Trigonal SnRuAs2 from first principles

This crystal was built from PbRuAs2 (R3m; itself made from InP by substitution) by replacing Pb by Sn.

How was it computed?
We optimised the atoms and lattice with plane-wave PBEsol in GPAW, keeping the symmetry.

Computing times, on virtual CPUs of a shared server
Method | k-points | One run
PBEsol (GPAW) | 10×10×10 | 2.1 min on 4 CPUs
r2SCAN+rVV10 (VASP) | 10×10×10 | not given
One run is the wall time to compute the 4-atom cell from scratch, at fixed geometry with those k-points, plus any analysis of its bands, orbitals and charges, which differs between methods.

A machine-learned potential finds that this structure, once disturbed, distorts and gains at least 167 meV per atom. The density of states is a broadened average over interpolated bands, and can be 20% or more from the value at the Fermi level itself. The Fermi velocity is from interpolated bands, which at times puts it 10 to 20% too low.

Where are the atoms?
The crystal is trigonal (R3m). Its primitive cell in extended XYZ format, in Å:
4
Lattice="4.0277 0 0 -2.0138 -3.4881 0 0 2.3254 -6.7329" pbc="T T T"
As 0 0 -2.821
As 2.014 1.163 -5.591
Ru 0 -2.325 -3.234
Sn 0 0 -0.137

What is known of its stability?
In PBEsol it is unstable against its elements.

What does the calculation predict?
Method | Formation energy (eV/atom) | Volume per atom (Å³) | Density of states at E_F (states/eV per atom) | Mean Fermi velocity (10⁵ m/s)
PBEsol | 0.169 | 23.65 | 0.60 | 4.7

It has no band gap in PBEsol, and the states at the Fermi level are mainly Ru d. The machine-learned potential MACE-MPA-0 has no result, as it relaxes the parent to another structure.